Crystal record: Ti4Si3O (Cmmm)

Ti4Si3O was built from Ti4C3O (Cmmm) by replacing C by Si.

Structure relaxed by r2SCAN in our DFT code. Relaxed separately: the hybrid HSE06 (our DFT code), PBEsol (VASP) and PBEsol+U (our DFT code; an effective U of 3 eV on Ti d (orthogonalised atomic orbitals)).

Computing times, on virtual CPUs of a shared AMD EPYC server
Method | k-points | One run
r2SCAN (our DFT code) | 8×8×13 | 86 s on 1 CPU
r2SCAN (VASP) | 8×8×13 | not given
PBEsol (VASP) | 8×8×13 | not given
PBEsol+U (our DFT code) | 8×8×13 | 74 s on 2 CPUs
MGGAC (VASP) | 8×8×13 | not given
r2SCAN (our DFT code, second run) | 8×8×13 | 47 s on 1 CPU
HSE12s (our DFT code) | 7×7×11 | 46 s on 8 CPUs
HSE06 (our DFT code) | 7×7×11 | 37 s on 8 CPUs
PBEsol+DMFT (w2dynamics) | 10×6×6 | not given
One run is the wall time to compute the 8-atom cell from scratch, at fixed geometry with those k-points, plus any analysis of its bands, orbitals and charges, which differs between methods. DMFT's k-points and times are for primitive cells, which can have fewer atoms, and one run covers its bands and all the iterations of its loop.

A machine-learned potential finds that this structure, once disturbed, distorts and gains at least 147 meV per atom. HSE06 tends to make a metal's bands too wide and its moments too large, so a GGA is often nearer to measurement. The density of states is a broadened average over interpolated bands, and can be 20% or more from the value at the Fermi level itself.

Formation energy (eV/atom): r2SCAN gives −0.817, HSE06 gives −0.779, PBEsol gives −0.851
Volume per atom (Å³): r2SCAN gives 14.78, HSE06 gives 14.66, PBEsol gives 14.39, PBEsol+U gives 14.96
Bulk modulus (GPa): HSE06 gives 119
Density of states at E_F (states/eV per atom): r2SCAN gives 0.62, HSE06 gives 0.42, PBEsol gives 0.65, PBEsol+U gives 0.53
Shear modulus (GPa): HSE06 gives 47
Debye temperature from elasticity (K): HSE06 gives 459
Highest phonon at Γ (cm⁻¹): HSE06 gives 512

It has no band gap in r2SCAN, and the states at the Fermi level are mainly Ti d. It has none in HSE12s or HSE06 either. The machine-learned potential MACE-MPA-0 disagrees on the shear modulus, giving 29 GPa. Dynamical mean-field theory (PBEsol+DMFT in w2dynamics; U = 4.6 eV and J = 0.57 eV on Ti d; a static U of 8 eV on O p) describes the paramagnet at 600 K. Such results depend on U and J, and some true Mott insulators stay metals. The paramagnet is a Fermi liquid. It has a mass enhancement of 1.2 and no large unscreened d moment.

At 0 K, HSE06 finds it unstable, with imaginary vibration at the zone centre (down to 133i cm⁻¹).

data_Ti4Si3O
_symmetry_space_group_name_H-M 'Cmmm'
_symmetry_Int_Tables_number 65
_cell_length_a 7.233
_cell_length_b 10.026
_cell_length_c 3.262
_cell_angle_alpha 90
_cell_angle_beta 90
_cell_angle_gamma 90
loop_
_atom_site_label
_atom_site_fract_x
_atom_site_fract_y
_atom_site_fract_z
Si1 0 0.5 0.5
Si2 0.25 0.25 0
O1 0 0 0.5
Ti1 0.1982 0 0
Ti2 0 0.2494 0.5